Relaxed structures: Nb2AlC

Films of Nb2AlC with (11-20) faces were cut to different thicknesses. Each has the bulk's composition, and bare surfaces. Indices refer to the conventional cell of the ordered crystal (P63/mmc). The in-plane lattice was held at the bulk's, and all atoms relaxed.

The (11-20) surface of Nb2AlC (P63/mmc), 4.7 Å film, relaxed in PBE (Quantum ESPRESSO):
24
Lattice="13.9304 0 0 0 5.3962 0 0 0 16.1155" pbc="T T F"
Al 3.483 0.692 6.636
Nb 8.089 0.967 6.579
Nb 12.807 0.967 6.579
C 0 2.698 6.552
C 6.965 2.698 6.552
Nb 1.124 4.43 6.579
Nb 5.841 4.43 6.579
Al 10.448 4.705 6.636
C 0 0 8.058
C 6.965 0 8.058
Nb 1.259 1.782 8.058
Nb 5.707 1.782 8.058
Al 10.448 1.806 8.058
Al 3.483 3.59 8.058
Nb 8.224 3.614 8.058
Nb 12.672 3.614 8.058
Al 3.483 0.692 9.48
Nb 8.089 0.967 9.536
Nb 12.807 0.967 9.536
Nb 1.124 4.43 9.536
Nb 5.841 4.43 9.536
Al 10.448 4.705 9.48
C 0 2.698 9.564
C 6.965 2.698 9.564

The (11-20) surface of Nb2AlC (P63/mmc), 6.2 Å film, relaxed in PBE (Quantum ESPRESSO):
32
Lattice="13.9304 0 0 0 5.3962 0 0 0 17.6733" pbc="T T F"
Nb 8.078 0.97 6.532
Nb 12.818 0.97 6.532
Nb 1.113 4.426 6.532
Nb 5.852 4.426 6.532
C 0 2.698 6.553
C 6.965 2.698 6.553
Al 3.483 0.631 6.889
Al 10.448 4.766 6.889
Al 10.448 1.908 7.852
Al 3.483 3.488 7.852
C 0 0 8.046
C 6.965 0 8.046
Nb 1.228 1.786 8.082
Nb 5.737 1.786 8.082
Nb 8.193 3.61 8.082
Nb 12.702 3.61 8.082
Nb 8.193 0.912 9.591
Nb 12.702 0.912 9.591
C 0 2.698 9.627
C 6.965 2.698 9.627
Nb 1.228 4.484 9.591
Nb 5.737 4.484 9.591
Al 3.483 0.79 9.821
Al 10.448 4.606 9.821
Al 10.448 2.068 10.784
Al 3.483 3.329 10.784
C 0 0 11.12
C 6.965 0 11.12
Nb 1.113 1.728 11.141
Nb 5.852 1.728 11.141
Nb 8.078 3.668 11.141
Nb 12.818 3.668 11.141

The (11-20) surface of Nb2AlC (P63/mmc), 7.8 Å film, relaxed in PBE (Quantum ESPRESSO):
40
Lattice="13.9304 0 0 0 5.3962 0 0 0 19.2311" pbc="T T F"
C 0 2.698 6.506
C 6.965 2.698 6.506
Nb 8.19 1.026 6.601
Nb 12.706 1.026 6.601
Nb 1.225 4.37 6.601
Nb 5.74 4.37 6.601
Al 3.483 0.726 6.749
Al 10.448 4.67 6.749
C 0 0 7.997
C 6.965 0 7.997
Nb 1.225 1.783 8.027
Nb 5.741 1.783 8.027
Al 10.448 1.833 8.03
Al 3.483 3.563 8.03
Nb 8.19 3.614 8.027
Nb 12.706 3.614 8.027
Al 3.483 0.919 9.616
Nb 8.172 0.898 9.616
Nb 12.724 0.898 9.616
C 0 2.698 9.616
C 6.965 2.698 9.616
Nb 1.206 4.498 9.616
Nb 5.759 4.498 9.616
Al 10.448 4.477 9.616
C 0 0 11.234
C 6.965 0 11.234
Nb 1.225 1.783 11.204
Nb 5.741 1.783 11.204
Al 10.448 1.833 11.201
Al 3.483 3.563 11.201
Nb 8.19 3.614 11.204
Nb 12.706 3.614 11.204
Al 3.483 0.726 12.482
Al 10.448 4.67 12.482
Nb 8.19 1.026 12.63
Nb 12.706 1.026 12.63
Nb 1.225 4.37 12.63
Nb 5.74 4.37 12.63
C 0 2.698 12.725
C 6.965 2.698 12.725
